Relaxed structures: FePt

In FePt, every Pt atom was replaced by Co or Ni. Each began in the structure of FePt, and the atoms and the lattice relaxed within its symmetry.

FePt (P4/mmm), spin-polarized, relaxed in PBE+rVV10L (VASP):
{"group": "P4/mmm", "cell": {"a": 2.716, "c": 3.753}, "sites": [["Fe", "1a", 0, 0, 0], ["Pt", "1d", 0.5, 0.5, 0.5]]}

FeCo (started in Pm-3m), spin-polarized, relaxed in PBE+rVV10L (VASP):
{"group": "P4/mmm", "cell": {"a": 2.829, "c": 2.837}, "sites": [["Co", "1d", 0.5, 0.5, 0.5], ["Fe", "1a", 0, 0, 0]]}

FeCo (started in Pm-3m), spin-polarized, relaxed in SCAN (VASP):
{"group": "P4/mmm", "cell": {"a": 2.823, "c": 2.816}, "sites": [["Co", "1d", 0.5, 0.5, 0.5], ["Fe", "1a", 0, 0, 0]]}

FeNi (P4/mmm), spin-polarized, relaxed in PBEsol (GPAW):
{"group": "P4/mmm", "cell": {"a": 2.475, "c": 3.542}, "sites": [["Fe", "1a", 0, 0, 0], ["Ni", "1d", 0.5, 0.5, 0.5]]}

FeNi (P4/mmm), spin-polarized, relaxed in SCAN (VASP):
{"group": "P4/mmm", "cell": {"a": 2.491, "c": 3.532}, "sites": [["Fe", "1a", 0, 0, 0], ["Ni", "1d", 0.5, 0.5, 0.5]]}

FeNi (P4/mmm), held on the lattice of FePt, spin-polarized, relaxed in PBEsol (GPAW):
{"group": "P4/mmm", "cell": {"a": 2.689, "c": 3.731}, "sites": [["Fe", "1a", 0, 0, 0], ["Ni", "1d", 0.5, 0.5, 0.5]]}

FeNi (P4/mmm), held on the lattice of FePt, spin-polarized, relaxed in PBE+rVV10L (VASP):
{"group": "P4/mmm", "cell": {"a": 2.716, "c": 3.753}, "sites": [["Fe", "1a", 0, 0, 0], ["Ni", "1d", 0.5, 0.5, 0.5]]}

FeNi (P4/mmm), held on the lattice of FePt, spin-polarized, relaxed in SCAN (VASP):
{"group": "P4/mmm", "cell": {"a": 2.693, "c": 3.713}, "sites": [["Fe", "1a", 0, 0, 0], ["Ni", "1d", 0.5, 0.5, 0.5]]}
